Crystal record: BaSrGe4O6 (Amm2)

This crystal was built from BaSn2O3 (Cmcm) by replacing 50% of the Ba by Sr in an ordered pattern, then replacing Sn by Ge.

We optimised the atoms and lattice with plane-wave HSE06 in VASP, keeping the symmetry. We then ran rSCAN (VASP) on the result. For comparison we relaxed it with r2SCAN (VASP) and the machine-learned potential SevenNet-l3i5.

Computing times, on virtual CPUs of a shared Intel Xeon server
Method | k-points | One run
HSE06 (VASP) | 3×3×2 | 9.2 min on 16 CPUs
r2SCAN (VASP) | 5×5×3 | 4.3 min on 2 CPUs
rSCAN (VASP) | 5×5×3 | 5.4 min on 2 CPUs
TASK (VASP) | 5×5×3 | 3.7 min on 2 CPUs
DSH (VASP) | 3×3×2 | 6.5 min on 16 CPUs
SevenNet-l3i5 | n/a | under 1 s on 1 CPU
One run is the wall time to compute the 12-atom cell from scratch, at fixed geometry with those k-points, plus any analysis of its bands, orbitals and charges, which differs between methods. One run of DSH (VASP) leaves out the run for its permittivity. Semilocal runs correct the energies, forces and stresses of HSE06 (VASP) for a coarse k-mesh, and a single run's time leaves them out.

The HSE06 k-mesh is coarse, which can put its gap about 0.05 eV off.

The crystal is orthorhombic, Amm2 (No. 38), with a = 7.741 Å, b = 6.037 Å, c = 8.938 Å. Its sites are O 2a (0, 0, 0.289), 2b (1/2, 0, 0.684), 8f (0.234, 0.292, 0.003); Ge 4c (0.260, 0, 0.661), 4c (0.231, 0, 0.344); Sr 2a (0, 0, 0.992); Ba 2b (1/2, 0, 0.014). Ba has 5 O at 2.71 to 2.95 Å; Sr has 5 O at 2.53 to 2.66 Å; Ge has 3 O at 1.86 to 1.90 Å.

Property | HSE06 | r2SCAN | SevenNet-l3i5 | rSCAN
Band gap (eV) | 2.01 | 1.48 | n/a | 1.48
Formation energy (eV/atom) | −1.904 | −2.016 | −1.867 | n/a
Volume per atom (Å³) | 17.40 | 17.36 | 18.45 | n/a
Bulk modulus (GPa) | n/a | n/a | 41 | n/a
Harmonic-mean electron mass (m_e) | 0.340 | 0.340 | n/a | 0.344
Harmonic-mean hole mass (m_e) | 0.47 | 0.49 | n/a | 0.48

In HSE06 the gap is indirect; the valence edge is mainly O p, Ge p and Ge s.

At 0 K, SevenNet-l3i5 finds a vibration that is very soft or unstable.